Relaxed structures: MgGa2GeN4

Biaxial strain was applied to MgGa2GeN4 in the (001) plane. Positive strain is tensile. Indices refer to the conventional cell of the ordered crystal (Pmm2). The atoms and the rest of the lattice relaxed, so that the only stress is the imposed one.

MgGa2GeN4 (Pmm2), -2% biaxial strain in the (001) plane, relaxed in PBEsol (VASP):
{"group": "Pmm2", "cell": {"a": 3.121, "b": 6.354, "c": 4.609}, "sites": [["Ga", "2g", 0, 0.245, 0.0005], ["Ge", "1d", 0.5, 0.5, 0.4841], ["Mg", "1c", 0.5, 0, 0.5084], ["N", "1a", 0, 0, 0.779], ["N", "1b", 0, 0.5, 0.7293], ["N", "2h", 0.5, 0.267, 0.2491]]}

MgGa2GeN4 (Pmm2), -1% biaxial strain in the (001) plane, relaxed in PBEsol (VASP):
{"group": "Pmm2", "cell": {"a": 3.152, "b": 6.419, "c": 4.559}, "sites": [["Ga", "2g", 0, 0.2449, 0.0005], ["Ge", "1d", 0.5, 0.5, 0.4839], ["Mg", "1c", 0.5, 0, 0.5082], ["N", "1a", 0, 0, 0.7795], ["N", "1b", 0, 0.5, 0.7296], ["N", "2h", 0.5, 0.2675, 0.2489]]}

MgGa2GeN4 (Pmm2), +1% biaxial strain in the (001) plane, relaxed in PBEsol (VASP):
{"group": "Pmm2", "cell": {"a": 3.216, "b": 6.549, "c": 4.454}, "sites": [["Ga", "2g", 0, 0.2448, 0.0004], ["Ge", "1d", 0.5, 0.5, 0.4834], ["Mg", "1c", 0.5, 0, 0.5076], ["N", "1a", 0, 0, 0.7804], ["N", "1b", 0, 0.5, 0.7302], ["N", "2h", 0.5, 0.2686, 0.2488]]}

MgGa2GeN4 (Pmm2), +2% biaxial strain in the (001) plane, relaxed in PBEsol (VASP):
{"group": "Pmm2", "cell": {"a": 3.248, "b": 6.614, "c": 4.399}, "sites": [["Ga", "2g", 0, 0.2447, 0.0004], ["Ge", "1d", 0.5, 0.5, 0.4831], ["Mg", "1c", 0.5, 0, 0.5073], ["N", "1a", 0, 0, 0.7809], ["N", "1b", 0, 0.5, 0.7305], ["N", "2h", 0.5, 0.2692, 0.2487]]}

MgGa2GeN4 (Pmm2), +2% biaxial strain in the (001) plane, other dimensions held, relaxed in PBEsol (VASP):
{"group": "Pmm2", "cell": {"a": 3.248, "b": 6.614, "c": 4.508}, "sites": [["Ga", "2g", 0, 0.2448, 0.0007], ["Ge", "1d", 0.5, 0.5, 0.4814], ["Mg", "1c", 0.5, 0, 0.5102], ["N", "1a", 0, 0, 0.7826], ["N", "1b", 0, 0.5, 0.7282], ["N", "2h", 0.5, 0.2691, 0.2482]]}
